Relaxed structures: ZrSn3S8

In ZrSn3S8, every Zr atom was replaced by Ti, Mo or Hf. Each began in the structure of ZrSn3S8, and the atoms and the lattice relaxed within its symmetry.

ZrSn3S8 (R-3m), relaxed in PW91 (SIESTA):
{"group": "R-3m", "cell": {"a": 7.52, "c": 18.174}, "sites": [["S", "6c", 0, 0, 0.2524], ["S", "18h", 0.0076, 0.5038, 0.2497], ["Sn", "9e", 0, 0.5, 0], ["Zr", "3b", 0, 0, 0.5]]}

TiSn3S8 (R-3m), relaxed in PW91 (SIESTA):
{"group": "R-3m", "cell": {"a": 7.524, "c": 17.516}, "sites": [["S", "6c", 0, 0, 0.2493], ["S", "18h", 0.0166, 0.5083, 0.2454], ["Sn", "9e", 0, 0.5, 0], ["Ti", "3b", 0, 0, 0.5]]}

MoSn3S8 (R-3m), relaxed in PBEsol (VASP):
{"group": "R-3m", "cell": {"a": 7.339, "c": 17.489}, "sites": [["Mo", "3b", 0, 0, 0.5], ["S", "6c", 0, 0, 0.2473], ["S", "18h", 0.0195, 0.5098, 0.2441], ["Sn", "9e", 0, 0.5, 0]]}

MoSn3S8 (R-3m), relaxed in PW91 (SIESTA):
{"group": "R-3m", "cell": {"a": 7.558, "c": 17.775}, "sites": [["Mo", "3b", 0, 0, 0.5], ["S", "6c", 0, 0, 0.248], ["S", "18h", 0.0246, 0.5123, 0.2436], ["Sn", "9e", 0, 0.5, 0]]}

HfSn3S8 (R-3m), relaxed in PBEsol (VASP):
{"group": "R-3m", "cell": {"a": 7.328, "c": 17.778}, "sites": [["Hf", "3b", 0, 0, 0.5], ["S", "6c", 0, 0, 0.2517], ["S", "18h", 0.0048, 0.5024, 0.2493], ["Sn", "9e", 0, 0.5, 0]]}

HfSn3S8 (R-3m), relaxed in r2SCAN (VASP):
{"group": "R-3m", "cell": {"a": 7.374, "c": 18.007}, "sites": [["Hf", "3b", 0, 0, 0.5], ["S", "6c", 0, 0, 0.2534], ["S", "18h", 0.0083, 0.5042, 0.2503], ["Sn", "9e", 0, 0.5, 0]]}

HfSn3S8 (R-3m), relaxed in PW91 (SIESTA):
{"group": "R-3m", "cell": {"a": 7.518, "c": 18.083}, "sites": [["Hf", "3b", 0, 0, 0.5], ["S", "6c", 0, 0, 0.252], ["S", "18h", 0.0093, 0.5046, 0.2488], ["Sn", "9e", 0, 0.5, 0]]}

TiSn3S8 (R-3m), held on the lattice of ZrSn3S8, relaxed in PBEsol (VASP):
{"group": "R-3m", "cell": {"a": 7.327, "c": 17.903}, "sites": [["S", "6c", 0, 0, 0.2523], ["S", "18h", 0.0159, 0.5079, 0.2467], ["Sn", "9e", 0, 0.5, 0], ["Ti", "3b", 0, 0, 0.5]]}

TiSn3S8 (R-3m), held on the lattice of ZrSn3S8, relaxed in r2SCAN (VASP):
{"group": "R-3m", "cell": {"a": 7.377, "c": 18.169}, "sites": [["S", "6c", 0, 0, 0.2542], ["S", "18h", 0.0184, 0.5092, 0.248], ["Sn", "9e", 0, 0.5, 0], ["Ti", "3b", 0, 0, 0.5]]}

TiSn3S8 (R-3m), held on the lattice of ZrSn3S8, relaxed in PW91 (SIESTA):
{"group": "R-3m", "cell": {"a": 7.52, "c": 18.176}, "sites": [["S", "6c", 0, 0, 0.2524], ["S", "18h", 0.0194, 0.5097, 0.2464], ["Sn", "9e", 0, 0.5, 0], ["Ti", "3b", 0, 0, 0.5]]}
